Crystal record: LaCoP4 (Pbam)

The starting structure is that of NdMnB4 (Pbam), with Mn replaced by Co, Nd replaced by La, and B replaced by P.

Method
VASP relaxed the atoms and the lattice in PBE, with PBE PAW potentials (P, Co, La), a 520 eV cutoff, Gaussian smearing of 0.1 eV and 3×2×8 k-points along the computed cell's own vectors. The spins are collinear and spin–orbit coupling is left out, so no moment has an orbital part. An atom's moment is the part within a sphere round it, so the atoms' moments needn't add up to the cell's.

Computing times, on virtual CPUs of a shared Intel Xeon server
Method | k-points | Work | Runs | Total CPU time
PBE (VASP) | 3×2×8 | 1 cell of 24 atoms, relaxed | 5 | 6.4 h
A total includes any relaxation, mostly from another method's geometry, and further runs for band edges, spin states, other properties or references, whose cells and meshes can differ.

The atoms moved far, or the cell changed much in shape, as it relaxed. So its bonds may not be those of the starting structure. The PBE formation energy is against the pure elements, each relaxed by the same method, and has no fitted corrections. In a test on known compounds, such values lay typically 0.05 eV per atom from measured enthalpies, and over 0.18 in one case of ten. It doesn't show whether the crystal is stable against other compounds.

Structure
The crystal is orthorhombic, Pbam (No. 55), with a = 9.289 Å, b = 12.979 Å, c = 3.582 Å. These and the sites are of the conventional cell, and the computed one has 24 atoms.

Element | Site | Position | Spin moment in PBE (μB)
P | 4h | 0.4186, 0.2259, 1/2 | 0.00
P | 4h | 0.4283, 0.4059, 1/2 | 0.00
P | 4h | 0.1150, 0.4940, 1/2 | 0.00
P | 4h | 0.1659, 0.3267, 1/2 | 0.00
Co | 4g | 0.3310, 0.3227, 0 | 0.00
La | 4g | 0.1834, 0.1106, 0 | 0.00

Results
Property | Method and value
Net spin moment of the 24-atom cell | PBE gives 0.00 μB
Formation energy | PBE gives −0.533 eV/atom
Volume | PBE gives 17.99 Å³ per atom

In PBE the state given has no atom with a moment of 0.1 μB or more, and no gap or one of under 0.1 eV. Its spins started with sizes of 2.5 μB on Co. The crystal was first relaxed from a start with parallel spins, and two other patterns of signs were then tried at that geometry. Both ended with much the same moments as the first. An order that wasn't tried may lie lower. The relaxation kept the symmetry of the atoms and their starting spins. Any distortions of under 0.02 Å were then averaged out.